Relaxed structures: Y15AuO24

A second Au atom was put on Y sites at different distances from the first, in Au-doped Y2O3. All runs used one cell of 40 atoms, in which the atoms and the lattice relaxed.

Y15AuO24 (R-3), spin-polarized, relaxed in HSE06:
{"group": "R-3", "cell": {"a": 14.918, "c": 9.187}, "sites": [["Au", "3b", 0, 0, 0.5], ["O", "18f", 0.0004, 0.2709, 0.2398], ["O", "18f", 0.0071, 0.4821, 0.2538], ["O", "18f", 0.0661, 0.1638, 0.8931], ["O", "18f", 0.0718, 0.9172, 0.3854], ["Y", "9d", 0, 0.5, 0.5], ["Y", "18f", 0.0114, 0.7733, 0.5225], ["Y", "18f", 0.0721, 0.1766, 0.145]]}

Y15AuO24 (R-3), spin-polarized, relaxed in PBEsol:
{"group": "R-3", "cell": {"a": 14.865, "c": 9.15}, "sites": [["Au", "3b", 0, 0, 0.5], ["O", "18f", 0.0003, 0.2708, 0.24], ["O", "18f", 0.0067, 0.4819, 0.2539], ["O", "18f", 0.0663, 0.1637, 0.8929], ["O", "18f", 0.072, 0.9166, 0.3854], ["Y", "9d", 0, 0.5, 0.5], ["Y", "18f", 0.0115, 0.773, 0.5225], ["Y", "18f", 0.0722, 0.1766, 0.145]]}

Y15AuO24 (R-3), spin-polarized, relaxed in r2SCAN:
{"group": "R-3", "cell": {"a": 14.957, "c": 9.205}, "sites": [["Au", "3b", 0, 0, 0.5], ["O", "18f", 0.0003, 0.271, 0.24], ["O", "18f", 0.0068, 0.4818, 0.2538], ["O", "18f", 0.0661, 0.1637, 0.8927], ["O", "18f", 0.0719, 0.9169, 0.3854], ["Y", "9d", 0, 0.5, 0.5], ["Y", "18f", 0.0114, 0.7729, 0.5223], ["Y", "18f", 0.0722, 0.1765, 0.1452]]}

Y7AuO12 (P1), close pair, relaxed in HSE06:
40
Lattice="-5.4075 5.3137 5.3159 5.4313 -5.3532 5.3797 5.1741 5.1206 -5.3556" pbc="T T T"
Y 4.832 5.141 -2.71
O 6.551 1.566 -1.357
O 4.052 3.563 -1.26
O 3.484 6.378 -1.23
Au 0.007 2.591 -0.074
Y 8.022 0.229 -0.021
Y 2.582 4.805 0.019
Y 5.252 2.498 0.34
Y -0.196 7.892 0.33
O 3.725 1.127 1.236
O 1.554 6.505 1.215
O 1.071 -0.868 1.348
O -1.109 1.721 1.32
O 1.046 3.63 1.293
O -1.375 6.374 1.542
O 6.565 0.89 1.585
O 3.935 4.003 1.614
Au 2.403 7.771 2.596
Y 4.874 -0.209 2.732
Y 7.879 2.438 2.698
Y 2.618 2.501 2.691
Y 0.218 5.235 2.65
O 1.196 1.153 3.774
O -1.275 4.051 3.759
O 6.443 -1.522 3.943
O 3.282 -1.286 3.902
O -3.397 6.285 3.872
O 6.393 3.359 4.014
O 4.087 1.447 4.061
O 1.567 3.982 4.099
Y -0.06 2.58 4.992
Y 2.588 0.252 5.331
Y -2.745 4.891 5.307
O 3.534 3.899 6.484
O 1.646 -1.337 6.565
O 1.118 1.54 6.589
O -1.396 3.485 6.671
Y 2.599 2.506 7.997
Y 0.44 -0.019 8.089
O -0.866 1.202 9.428

Y7AuO12 (P1), close pair, relaxed in r2SCAN:
40
Lattice="-5.4192 5.3176 5.3292 5.4361 -5.3561 5.3851 5.1964 5.1344 -5.3679" pbc="T T T"
Y 4.856 5.154 -2.715
O 6.562 1.573 -1.359
O 4.069 3.574 -1.266
O 3.504 6.397 -1.232
Au 0.01 2.597 -0.076
Y 8.04 0.236 -0.027
Y 2.594 4.821 0.018
Y 5.267 2.506 0.336
Y -0.188 7.905 0.33
O 3.734 1.135 1.236
O 1.552 6.515 1.202
O -1.116 1.723 1.328
O 1.059 3.64 1.302
O 1.078 -0.87 1.357
O 6.583 0.895 1.588
O 3.949 4.016 1.616
O -1.38 6.384 1.55
Au 2.42 7.778 2.598
Y 4.892 -0.207 2.733
Y 2.625 2.507 2.692
Y 7.898 2.451 2.698
Y 0.217 5.244 2.655
O 1.204 1.151 3.78
O -1.281 4.06 3.765
O 6.466 -1.499 3.939
O 3.294 -1.293 3.915
O -3.414 6.304 3.89
O 6.408 3.375 4.015
O 4.1 1.451 4.065
O 1.57 3.987 4.106
Y -0.057 2.586 5.002
Y 2.595 0.25 5.342
Y -2.75 4.902 5.32
O 3.548 3.909 6.49
O 1.644 -1.338 6.574
O 1.121 1.544 6.6
O -1.391 3.486 6.677
Y 2.603 2.52 8.008
Y 0.429 -0.015 8.1
O -0.886 1.201 9.436

Y7AuO12 (P1), middle pair, relaxed in HSE06:
40
Lattice="-5.1527 5.2708 5.4365 5.0098 -5.2353 5.2562 5.34 5.423 -5.4005" pbc="T T T"
Y 2.687 2.723 -2.683
Y 4.903 5.418 -2.638
O 3.414 6.454 -1.395
O 4.093 3.788 -1.295
O 5.993 1.46 -1.126
Y 7.724 0.538 -0.107
Y 2.632 5.042 -0.013
Y 5.163 2.745 0.344
Y 0.129 8.032 0.391
O 3.518 1.337 1.144
O 1.097 3.79 1.214
O -1.064 1.576 1.251
O 1.775 6.774 1.38
O 6.421 1.35 1.617
O 3.959 4.226 1.579
O -1.164 6.477 1.639
O 1.357 -1.187 1.669
Au 2.489 -2.582 2.622
Y 4.859 0.128 2.57
Y 2.553 2.734 2.632
Y -2.542 2.612 2.72
Y 0.453 5.332 2.766
O 3.876 6.768 3.594
O 6.292 -1.124 3.666
O 1.047 1.394 3.846
O -1.019 3.918 3.835
O 3.364 -1.244 3.895
O 2.075 4.316 3.912
O 6.309 3.899 4.022
O 4.037 1.622 4.067
O -3.545 6.526 4.171
Y 5.05 -2.578 4.866
Au 0.074 2.725 5.138
Y 2.501 0.415 5.305
Y -2.478 4.914 5.387
O -0.706 3.952 6.424
O 1.465 -1.17 6.494
O 1.024 1.692 6.56
O 3.623 4.148 6.557
Y 0.153 0.039 7.968

Y7AuO12 (P1), middle pair, relaxed in PBEsol:
40
Lattice="-5.1327 5.2589 5.4186 4.993 -5.2104 5.2286 5.3169 5.395 -5.3696" pbc="T T T"
Y 2.675 2.709 -2.668
Y 4.884 5.39 -2.62
O 3.411 6.435 -1.379
O 4.07 3.774 -1.284
O 5.975 1.464 -1.126
Y 7.695 0.54 -0.101
Y 2.618 5.025 -0.004
Y 5.142 2.738 0.349
Y 0.121 8.002 0.395
O 3.509 1.336 1.132
O 1.086 3.775 1.221
O -1.057 1.574 1.255
O 1.762 6.744 1.373
O 6.402 1.343 1.615
O 3.934 4.211 1.585
O -1.161 6.456 1.64
O 1.341 -1.172 1.652
Au 2.479 -2.57 2.608
Y 4.841 0.131 2.561
Y 2.538 2.719 2.622
Y -2.53 2.612 2.707
Y 0.451 5.315 2.763
O 3.864 6.734 3.594
O 6.278 -1.113 3.652
O 1.051 1.378 3.828
O -1.025 3.921 3.821
O 3.358 -1.228 3.889
O 2.073 4.303 3.905
O 4.023 1.62 4.047
O 6.283 3.887 4.003
O -3.534 6.51 4.163
Y 5.036 -2.564 4.843
Au 0.079 2.718 5.114
Y 2.498 0.414 5.286
Y -2.472 4.9 5.369
O -0.702 3.947 6.409
O 1.451 -1.163 6.464
O 1.029 1.683 6.544
O 3.608 4.14 6.532
Y 0.15 0.048 7.934

Y7AuO12 (P1), middle pair, relaxed in r2SCAN:
40
Lattice="-5.1575 5.2907 5.4529 5.0182 -5.245 5.2657 5.3411 5.4293 -5.4066" pbc="T T T"
Y 2.687 2.727 -2.686
Y 4.91 5.425 -2.64
O 3.425 6.474 -1.388
O 4.094 3.796 -1.294
O 5.998 1.466 -1.131
Y 7.73 0.535 -0.102
Y 2.632 5.058 -0.005
Y 5.169 2.753 0.348
Y 0.123 8.052 0.396
O 3.52 1.343 1.143
O 1.09 3.799 1.224
O -1.061 1.581 1.258
O 1.773 6.785 1.383
O 6.432 1.35 1.627
O 3.958 4.238 1.591
O 1.352 -1.181 1.666
O -1.169 6.493 1.652
Au 2.494 -2.587 2.625
Y 4.865 0.132 2.58
Y 2.55 2.737 2.641
Y -2.542 2.626 2.727
Y 0.451 5.347 2.778
O 3.879 6.777 3.615
O 6.307 -1.121 3.675
O -1.027 3.942 3.846
O 3.37 -1.237 3.911
O 1.055 1.385 3.85
O 2.08 4.324 3.934
O 6.31 3.908 4.032
O 4.045 1.631 4.077
O -3.549 6.55 4.188
Y 5.058 -2.582 4.878
Au 0.077 2.733 5.152
Y 2.507 0.416 5.321
Y -2.482 4.934 5.402
O -0.702 3.97 6.447
O 1.466 -1.169 6.509
O 1.03 1.696 6.587
O 3.622 4.163 6.573
Y 0.15 0.046 7.989

Y7AuO12 (C2/c), far pair, spin-polarized, relaxed in HSE06:
{"group": "C2/c", "cell": {"a": 14.852, "b": 10.551, "c": 10.548, "beta": 134.74}, "sites": [["Au", "4a", 0, 0, 0], ["O", "8f", 0.0973, 0.1292, 0.4587], ["O", "8f", 0.0991, 0.3694, 0.7404], ["O", "8f", 0.1296, 0.1407, 0.0313], ["O", "8f", 0.1306, 0.36, 0.2292], ["O", "8f", 0.1399, 0.3999, 0.5088], ["O", "8f", 0.1411, 0.0971, 0.7704], ["Y", "4b", 0, 0.5, 0], ["Y", "4e", 0, 0.2137, 0.75], ["Y", "4e", 0, 0.2809, 0.25], ["Y", "8f", 0.2164, 0.25, 0.7157], ["Y", "8f", 0.2491, 0.001, 0.5331]]}

Y7AuO12 (C2/c), far pair, spin-polarized, relaxed in PBEsol:
{"group": "C2/c", "cell": {"a": 14.805, "b": 10.515, "c": 10.514, "beta": 134.75}, "sites": [["Au", "4b", 0, 0.5, 0], ["O", "8f", 0.098, 0.3708, 0.459], ["O", "8f", 0.0991, 0.1302, 0.7404], ["O", "8f", 0.1298, 0.3587, 0.0309], ["O", "8f", 0.1301, 0.1402, 0.2289], ["O", "8f", 0.14, 0.1002, 0.5092], ["O", "8f", 0.1419, 0.4021, 0.7713], ["Y", "4a", 0, 0, 0], ["Y", "4e", 0, 0.2193, 0.25], ["Y", "4e", 0, 0.286, 0.75], ["Y", "8f", 0.2167, 0.2498, 0.716], ["Y", "8f", 0.2496, 0.4991, 0.5333]]}

Y7AuO12 (C2/c), far pair, spin-polarized, relaxed in r2SCAN:
{"group": "C2/c", "cell": {"a": 14.896, "b": 10.579, "c": 10.577, "beta": 134.76}, "sites": [["Au", "4a", 0, 0, 0], ["O", "8f", 0.0978, 0.1293, 0.4587], ["O", "8f", 0.099, 0.3697, 0.7404], ["O", "8f", 0.1298, 0.1412, 0.031], ["O", "8f", 0.1302, 0.3596, 0.2288], ["O", "8f", 0.1401, 0.4, 0.5092], ["O", "8f", 0.1417, 0.0978, 0.7712], ["Y", "4b", 0, 0.5, 0], ["Y", "4e", 0, 0.2142, 0.75], ["Y", "4e", 0, 0.2806, 0.25], ["Y", "8f", 0.2168, 0.2501, 0.7161], ["Y", "8f", 0.2493, 0.001, 0.533]]}
